Ga2Se2S3 (Cm)

This crystal was built from Ga2Se5 (I4/m) by replacing 60% of the Se by S in an ordered pattern.

VASP relaxed the cell in HSE06, with PBE PAW potentials (S, Ga_d, Se), a 450 eV cutoff, Gaussian smearing of 0.02 eV, 25% exact exchange screened at 0.2 1/Å, and energies, forces and stresses corrected to twice the k-points along each axis by r2SCAN's change. A copy was also relaxed with r2SCAN (VASP) and the machine-learned potential PET-MAD-S 1.6.

Computing times, on virtual CPUs of a shared AMD EPYC server
Method | k-points | One run
HSE06 (VASP) | 3×3×3 | not given
r2SCAN (VASP) | 5×5×5 | not given
SCAN (GPAW) | 5×5×5 | 3.2 min on 2 CPUs
HLE17 (VASP) | 5×5×5 | not given
LC-ωPBE (VASP) | 3×3×3 | not given
PET-MAD-S 1.6 | n/a | under 1 s on 1 CPU
One run is the wall time to compute the 7-atom cell from scratch, at fixed geometry with those k-points, plus any analysis of its bands, orbitals and charges, which differs between methods. Semilocal runs correct the energies, forces and stresses of HSE06 (VASP) for a coarse k-mesh, and a single run's time leaves them out.

The formation energy's elemental references include the S8 molecule. The HSE06 k-mesh is coarse, which can put its gap about 0.05 eV off.

Band gap (eV): HSE06 gives 2.90, r2SCAN gives 2.27
Formation energy (eV/atom): HSE06 gives −0.448, r2SCAN gives −0.495, PET-MAD-S 1.6 gives −0.512
Volume per atom (Å³): HSE06 gives 23.68, r2SCAN gives 23.02, PET-MAD-S 1.6 gives 23.19
Bulk modulus (GPa): PET-MAD-S 1.6 gives 24

In HSE06 the gap is indirect. LC-ωPBE typically makes a semiconductor's gap 4.5 eV too wide. The hybrid LC-ωPBE in the program VASP disagrees on the band gap, giving 7.50 eV.

At 0 K, PET-MAD-S 1.6 finds it unstable, with imaginary vibration in a supercell of 56 atoms (down to 28i cm⁻¹).

The crystal is monoclinic (Cm). Its primitive cell in extended XYZ format, in Å:
7
Lattice="-3.6509 3.5753 3.1275 3.6509 -3.5753 3.1275 3.7045 3.6293 -3.1275" pbc="T T T"
Ga -0.007 3.568 1.549
Ga 3.644 -0.007 1.578
Se 3.626 -3.477 3.128
Se 5.065 1.223 0
S 1.082 2.221 0
S 2.591 1.288 3.128
S -1.237 2.496 3.128